Relaxed structures: WMoPt4

A uniaxial stress strained WMoPt4 along [001]. Positive strain is tensile. The atoms and the rest of the lattice relaxed, so that the only stress is the imposed one.

WMoPt4 (P4/mmm), relaxed in r2SCAN (our DFT code):
{"group": "P4/mmm", "cell": {"a": 2.759, "c": 12.033}, "sites": [["Mo", "1d", 0.5, 0.5, 0.5], ["Pt", "2g", 0, 0, 0.3405], ["Pt", "2h", 0.5, 0.5, 0.1595], ["W", "1a", 0, 0, 0]]}

WMoPt4 (P4/mmm), relaxed in LDA (Quantum ESPRESSO):
{"group": "P4/mmm", "cell": {"a": 2.73, "c": 11.865}, "sites": [["Mo", "1d", 0.5, 0.5, 0.5], ["Pt", "2g", 0, 0, 0.3404], ["Pt", "2h", 0.5, 0.5, 0.1604], ["W", "1a", 0, 0, 0]]}

WMoPt4 (P4/mmm), relaxed in OFR2 (VASP):
{"group": "P4/mmm", "cell": {"a": 2.751, "c": 11.975}, "sites": [["Mo", "1d", 0.5, 0.5, 0.5], ["Pt", "2g", 0, 0, 0.3405], ["Pt", "2h", 0.5, 0.5, 0.16], ["W", "1a", 0, 0, 0]]}

WMoPt4 (P4/mmm), relaxed in TPSS (VASP):
{"group": "P4/mmm", "cell": {"a": 2.761, "c": 12.013}, "sites": [["Mo", "1d", 0.5, 0.5, 0.5], ["Pt", "2g", 0, 0, 0.3395], ["Pt", "2h", 0.5, 0.5, 0.1596], ["W", "1a", 0, 0, 0]]}

WMoPt4 (P4/mmm), relaxed in HSE06 (our DFT code):
{"group": "P4/mmm", "cell": {"a": 2.748, "c": 11.998}, "sites": [["Mo", "1d", 0.5, 0.5, 0.5], ["Pt", "2g", 0, 0, 0.341], ["Pt", "2h", 0.5, 0.5, 0.1593], ["W", "1a", 0, 0, 0]]}

WMoPt4 (P4/mmm), relaxed in optB88-vdW (CP2K):
{"group": "P4/mmm", "cell": {"a": 2.784, "c": 12.091}, "sites": [["Mo", "1d", 0.5, 0.5, 0.5], ["Pt", "2g", 0, 0, 0.3405], ["Pt", "2h", 0.5, 0.5, 0.1592], ["W", "1a", 0, 0, 0]]}

WMoPt4 (P4/mmm), +0.8% uniaxial strain along [001], relaxed in r2SCAN (our DFT code):
{"group": "P4/mmm", "cell": {"a": 2.752, "c": 12.128}, "sites": [["Mo", "1d", 0.5, 0.5, 0.5], ["Pt", "2g", 0, 0, 0.3407], ["Pt", "2h", 0.5, 0.5, 0.1593], ["W", "1a", 0, 0, 0]]}

WMoPt4 (P4/mmm), +0.8% uniaxial strain along [001], relaxed in PBEsol (our DFT code):
{"group": "P4/mmm", "cell": {"a": 2.74, "c": 12.035}, "sites": [["Mo", "1d", 0.5, 0.5, 0.5], ["Pt", "2g", 0, 0, 0.3406], ["Pt", "2h", 0.5, 0.5, 0.1599], ["W", "1a", 0, 0, 0]]}

WMoPt4 (P4/mmm), +0.8% uniaxial strain along [001], relaxed in LDA (Quantum ESPRESSO):
{"group": "P4/mmm", "cell": {"a": 2.723, "c": 11.959}, "sites": [["Mo", "1d", 0.5, 0.5, 0.5], ["Pt", "2g", 0, 0, 0.3405], ["Pt", "2h", 0.5, 0.5, 0.1603], ["W", "1a", 0, 0, 0]]}

WMoPt4 (P4/mmm), +0.8% uniaxial strain along [001], relaxed in OFR2 (VASP):
{"group": "P4/mmm", "cell": {"a": 2.744, "c": 12.071}, "sites": [["Mo", "1d", 0.5, 0.5, 0.5], ["Pt", "2g", 0, 0, 0.3406], ["Pt", "2h", 0.5, 0.5, 0.1598], ["W", "1a", 0, 0, 0]]}

WMoPt4 (P4/mmm), +0.8% uniaxial strain along [001], relaxed in TPSS (VASP):
{"group": "P4/mmm", "cell": {"a": 2.754, "c": 12.11}, "sites": [["Mo", "1d", 0.5, 0.5, 0.5], ["Pt", "2g", 0, 0, 0.3396], ["Pt", "2h", 0.5, 0.5, 0.1595], ["W", "1a", 0, 0, 0]]}

WMoPt4 (P4/mmm), +0.8% uniaxial strain along [001], relaxed in HSE06 (our DFT code):
{"group": "P4/mmm", "cell": {"a": 2.74, "c": 12.093}, "sites": [["Mo", "1d", 0.5, 0.5, 0.5], ["Pt", "2g", 0, 0, 0.3411], ["Pt", "2h", 0.5, 0.5, 0.1591], ["W", "1a", 0, 0, 0]]}

WMoPt4 (P4/mmm), +0.8% uniaxial strain along [001], relaxed in optB88-vdW (CP2K):
{"group": "P4/mmm", "cell": {"a": 2.777, "c": 12.188}, "sites": [["Mo", "1d", 0.5, 0.5, 0.5], ["Pt", "2g", 0, 0, 0.3406], ["Pt", "2h", 0.5, 0.5, 0.1591], ["W", "1a", 0, 0, 0]]}

WMoPt4 (P4/mmm), +1.6% uniaxial strain along [001], relaxed in r2SCAN (our DFT code):
{"group": "P4/mmm", "cell": {"a": 2.746, "c": 12.224}, "sites": [["Mo", "1d", 0.5, 0.5, 0.5], ["Pt", "2g", 0, 0, 0.3408], ["Pt", "2h", 0.5, 0.5, 0.1592], ["W", "1a", 0, 0, 0]]}

WMoPt4 (P4/mmm), +1.6% uniaxial strain along [001], relaxed in PBEsol (our DFT code):
{"group": "P4/mmm", "cell": {"a": 2.734, "c": 12.131}, "sites": [["Mo", "1d", 0.5, 0.5, 0.5], ["Pt", "2g", 0, 0, 0.3407], ["Pt", "2h", 0.5, 0.5, 0.1597], ["W", "1a", 0, 0, 0]]}

WMoPt4 (P4/mmm), +1.6% uniaxial strain along [001], relaxed in LDA (Quantum ESPRESSO):
{"group": "P4/mmm", "cell": {"a": 2.716, "c": 12.054}, "sites": [["Mo", "1d", 0.5, 0.5, 0.5], ["Pt", "2g", 0, 0, 0.3405], ["Pt", "2h", 0.5, 0.5, 0.1602], ["W", "1a", 0, 0, 0]]}

WMoPt4 (P4/mmm), +1.6% uniaxial strain along [001], relaxed in OFR2 (VASP):
{"group": "P4/mmm", "cell": {"a": 2.738, "c": 12.167}, "sites": [["Mo", "1d", 0.5, 0.5, 0.5], ["Pt", "2g", 0, 0, 0.3407], ["Pt", "2h", 0.5, 0.5, 0.1597], ["W", "1a", 0, 0, 0]]}

WMoPt4 (P4/mmm), +1.6% uniaxial strain along [001], relaxed in TPSS (VASP):
{"group": "P4/mmm", "cell": {"a": 2.748, "c": 12.206}, "sites": [["Mo", "1d", 0.5, 0.5, 0.5], ["Pt", "2g", 0, 0, 0.3397], ["Pt", "2h", 0.5, 0.5, 0.1593], ["W", "1a", 0, 0, 0]]}

WMoPt4 (P4/mmm), +1.6% uniaxial strain along [001], relaxed in HSE06 (our DFT code):
{"group": "P4/mmm", "cell": {"a": 2.733, "c": 12.189}, "sites": [["Mo", "1d", 0.5, 0.5, 0.5], ["Pt", "2g", 0, 0, 0.3411], ["Pt", "2h", 0.5, 0.5, 0.159], ["W", "1a", 0, 0, 0]]}

WMoPt4 (P4/mmm), +1.6% uniaxial strain along [001], relaxed in optB88-vdW (CP2K):
{"group": "P4/mmm", "cell": {"a": 2.771, "c": 12.285}, "sites": [["Mo", "1d", 0.5, 0.5, 0.5], ["Pt", "2g", 0, 0, 0.3407], ["Pt", "2h", 0.5, 0.5, 0.1589], ["W", "1a", 0, 0, 0]]}

WMoPt4 (P4/mmm), +2.4% uniaxial strain along [001], relaxed in r2SCAN (our DFT code):
{"group": "P4/mmm", "cell": {"a": 2.739, "c": 12.321}, "sites": [["Mo", "1d", 0.5, 0.5, 0.5], ["Pt", "2g", 0, 0, 0.3409], ["Pt", "2h", 0.5, 0.5, 0.159], ["W", "1a", 0, 0, 0]]}

WMoPt4 (P4/mmm), +2.4% uniaxial strain along [001], relaxed in PBEsol (our DFT code):
{"group": "P4/mmm", "cell": {"a": 2.728, "c": 12.226}, "sites": [["Mo", "1d", 0.5, 0.5, 0.5], ["Pt", "2g", 0, 0, 0.3408], ["Pt", "2h", 0.5, 0.5, 0.1596], ["W", "1a", 0, 0, 0]]}

WMoPt4 (P4/mmm), +2.4% uniaxial strain along [001], relaxed in LDA (Quantum ESPRESSO):
{"group": "P4/mmm", "cell": {"a": 2.71, "c": 12.149}, "sites": [["Mo", "1d", 0.5, 0.5, 0.5], ["Pt", "2g", 0, 0, 0.3406], ["Pt", "2h", 0.5, 0.5, 0.16], ["W", "1a", 0, 0, 0]]}

WMoPt4 (P4/mmm), +2.4% uniaxial strain along [001], relaxed in OFR2 (VASP):
{"group": "P4/mmm", "cell": {"a": 2.731, "c": 12.263}, "sites": [["Mo", "1d", 0.5, 0.5, 0.5], ["Pt", "2g", 0, 0, 0.3408], ["Pt", "2h", 0.5, 0.5, 0.1595], ["W", "1a", 0, 0, 0]]}

WMoPt4 (P4/mmm), +2.4% uniaxial strain along [001], relaxed in TPSS (VASP):
{"group": "P4/mmm", "cell": {"a": 2.741, "c": 12.302}, "sites": [["Mo", "1d", 0.5, 0.5, 0.5], ["Pt", "2g", 0, 0, 0.3398], ["Pt", "2h", 0.5, 0.5, 0.1592], ["W", "1a", 0, 0, 0]]}

WMoPt4 (P4/mmm), +2.4% uniaxial strain along [001], relaxed in HSE06 (our DFT code):
{"group": "P4/mmm", "cell": {"a": 2.727, "c": 12.285}, "sites": [["Mo", "1d", 0.5, 0.5, 0.5], ["Pt", "2g", 0, 0, 0.3412], ["Pt", "2h", 0.5, 0.5, 0.1589], ["W", "1a", 0, 0, 0]]}

WMoPt4 (P4/mmm), +2.4% uniaxial strain along [001], relaxed in optB88-vdW (CP2K):
{"group": "P4/mmm", "cell": {"a": 2.764, "c": 12.382}, "sites": [["Mo", "1d", 0.5, 0.5, 0.5], ["Pt", "2g", 0, 0, 0.3408], ["Pt", "2h", 0.5, 0.5, 0.1587], ["W", "1a", 0, 0, 0]]}

WMoPt4 (P4/mmm), +2.4% uniaxial strain along [001], other dimensions held, relaxed in r2SCAN (our DFT code):
{"group": "P4/mmm", "cell": {"a": 2.759, "c": 12.321}, "sites": [["Mo", "1d", 0.5, 0.5, 0.5], ["Pt", "2g", 0, 0, 0.3414], ["Pt", "2h", 0.5, 0.5, 0.1584], ["W", "1a", 0, 0, 0]]}

WMoPt4 (P4/mmm), +2.4% uniaxial strain along [001], other dimensions held, relaxed in PBEsol (our DFT code):
{"group": "P4/mmm", "cell": {"a": 2.747, "c": 12.226}, "sites": [["Mo", "1d", 0.5, 0.5, 0.5], ["Pt", "2g", 0, 0, 0.3412], ["Pt", "2h", 0.5, 0.5, 0.159], ["W", "1a", 0, 0, 0]]}

WMoPt4 (P4/mmm), +2.4% uniaxial strain along [001], other dimensions held, relaxed in LDA (Quantum ESPRESSO):
{"group": "P4/mmm", "cell": {"a": 2.73, "c": 12.149}, "sites": [["Mo", "1d", 0.5, 0.5, 0.5], ["Pt", "2g", 0, 0, 0.341], ["Pt", "2h", 0.5, 0.5, 0.1595], ["W", "1a", 0, 0, 0]]}

WMoPt4 (P4/mmm), +2.4% uniaxial strain along [001], other dimensions held, relaxed in OFR2 (VASP):
{"group": "P4/mmm", "cell": {"a": 2.751, "c": 12.263}, "sites": [["Mo", "1d", 0.5, 0.5, 0.5], ["Pt", "2g", 0, 0, 0.3413], ["Pt", "2h", 0.5, 0.5, 0.1589], ["W", "1a", 0, 0, 0]]}

WMoPt4 (P4/mmm), +2.4% uniaxial strain along [001], other dimensions held, relaxed in TPSS (VASP):
{"group": "P4/mmm", "cell": {"a": 2.761, "c": 12.302}, "sites": [["Mo", "1d", 0.5, 0.5, 0.5], ["Pt", "2g", 0, 0, 0.3402], ["Pt", "2h", 0.5, 0.5, 0.1587], ["W", "1a", 0, 0, 0]]}

WMoPt4 (P4/mmm), +2.4% uniaxial strain along [001], other dimensions held, relaxed in HSE06 (our DFT code):
{"group": "P4/mmm", "cell": {"a": 2.748, "c": 12.285}, "sites": [["Mo", "1d", 0.5, 0.5, 0.5], ["Pt", "2g", 0, 0, 0.3417], ["Pt", "2h", 0.5, 0.5, 0.1582], ["W", "1a", 0, 0, 0]]}

WMoPt4 (P4/mmm), +2.4% uniaxial strain along [001], other dimensions held, relaxed in optB88-vdW (CP2K):
{"group": "P4/mmm", "cell": {"a": 2.784, "c": 12.382}, "sites": [["Mo", "1d", 0.5, 0.5, 0.5], ["Pt", "2g", 0, 0, 0.3413], ["Pt", "2h", 0.5, 0.5, 0.1582], ["W", "1a", 0, 0, 0]]}
